Relaxed structures: C5H14ClN3

Hydrostatic pressure was applied to C5H14ClN3. The atoms and the lattice relaxed at each pressure.

C5H14ClN3 (P21/c), at 8 GPa, relaxed in rVV10 (our DFT code):
{"group": "P2_1/c", "cell": {"a": 6.501, "b": 11.305, "c": 9.411, "beta": 117.84}, "sites": [["C", "4e", 0.0223, 0.1154, 0.3598], ["C", "4e", 0.112, 0.2359, 0.0711], ["C", "4e", 0.1222, 0.0365, 0.8534], ["C", "4e", 0.2518, 0.6501, 0.0351], ["C", "4e", 0.3704, 0.6299, 0.3627], ["Cl", "4e", 0.4267, 0.5948, 0.743], ["H", "4e", 0.0079, 0.1562, 0.0554], ["H", "4e", 0.0542, 0.5712, 0.7069], ["H", "4e", 0.1657, 0.0147, 0.9777], ["H", "4e", 0.1828, 0.2331, 0.6951], ["H", "4e", 0.2154, 0.6511, 0.9096], ["H", "4e", 0.2445, 0.1037, 0.8546], ["H", "4e", 0.2562, 0.216, 0.0471], ["H", "4e", 0.2885, 0.0578, 0.3192], ["H", "4e", 0.3152, 0.563, 0.0861], ["H", "4e", 0.3553, 0.7206, 0.3203], ["H", "4e", 0.3691, 0.1074, 0.5132], ["H", "4e", 0.3849, 0.7167, 0.1007], ["H", "4e", 0.4126, 0.6295, 0.4896], ["H", "4e", 0.4931, 0.0837, 0.1514], ["N", "4e", 0.0365, 0.6753, 0.0409], ["N", "4e", 0.1487, 0.5686, 0.275], ["N", "4e", 0.2471, 0.1082, 0.3931]]}

C5H14ClN3 (P21/c), at 8 GPa, relaxed in optB88-vdW (SIESTA):
{"group": "P2_1/c", "cell": {"a": 6.521, "b": 11.184, "c": 9.492, "beta": 118.24}, "sites": [["C", "4e", 0.0276, 0.1144, 0.3617], ["C", "4e", 0.1135, 0.2355, 0.075], ["C", "4e", 0.1205, 0.0389, 0.8546], ["C", "4e", 0.2517, 0.6475, 0.0371], ["C", "4e", 0.3677, 0.6301, 0.3627], ["Cl", "4e", 0.4273, 0.5943, 0.7423], ["H", "4e", 0.007, 0.1527, 0.055], ["H", "4e", 0.0604, 0.5745, 0.7055], ["H", "4e", 0.1679, 0.0145, 0.9807], ["H", "4e", 0.1782, 0.2329, 0.7005], ["H", "4e", 0.2173, 0.6475, 0.9103], ["H", "4e", 0.2447, 0.109, 0.857], ["H", "4e", 0.2656, 0.2164, 0.0561], ["H", "4e", 0.2951, 0.0566, 0.3208], ["H", "4e", 0.3148, 0.5579, 0.0913], ["H", "4e", 0.3501, 0.7236, 0.3181], ["H", "4e", 0.3775, 0.1068, 0.5174], ["H", "4e", 0.3871, 0.7164, 0.1046], ["H", "4e", 0.4094, 0.63, 0.4912], ["H", "4e", 0.492, 0.0825, 0.1501], ["N", "4e", 0.0332, 0.6741, 0.0387], ["N", "4e", 0.146, 0.5666, 0.2741], ["N", "4e", 0.255, 0.1097, 0.3951]]}
